Orthorhombic Pt10GaAlP2 from first principles

The starting structure is that of Pt5GaP (P4/mmm), with half of the Ga replaced by Al in one ordered arrangement.

PBEsol: plane-wave DFT (VASP), gave the structure
SevenNet-0: machine-learned potential, relaxed for itself

Computing times, on virtual CPUs of a shared server
Method | k-points | One run
PBEsol (VASP) | 8×5×4 | 3.4 min on 2 CPUs
SevenNet-0 | n/a | under 1 s on 1 CPU
One run is the wall time to compute the 14-atom cell from scratch, at fixed geometry with those k-points, plus any analysis of its bands, orbitals and charges, which differs between methods.

The density of states is a broadened average over interpolated bands, and can be 20% or more from the value at the Fermi level itself. The formation energy's elemental references include orthorhombic P. The k-mesh alone can make changes of about 3% in the density of states, so its trend here is hardly resolved.

Method | Formation energy (eV/atom) | Volume per atom (Å³) | Bulk modulus (GPa) | Density of states within 0.4 eV of E_F (states/eV per atom)
PBEsol | −0.567 | 14.82 | n/a | 0.21
SevenNet-0 | −0.548 | 15.41 | 221 | n/a

It has no band gap in PBEsol, and the states at the Fermi level are mainly Pt d.

At 0 K, SevenNet-0 finds a vibration that is very soft or unstable.

The crystal is orthorhombic (Pmmm). Its primitive cell in POSCAR format:
Pt10GaAlP2
1.0
3.8975 0 0
0 6.822 0
0 0 7.8017
Al P Ga Pt
1 2 1 10
Direct
0.5 0 0
0 0.5 0.7494
0 0.5 0.2506
0.5 0 0.5
0.5 0.2887 0.751
0.5 0.7113 0.751
0 0.2891 0
0 0.7109 0
0 0 0.7536
0.5 0.2887 0.249
0.5 0.7113 0.249
0 0.2882 0.5
0 0.7118 0.5
0 0 0.2464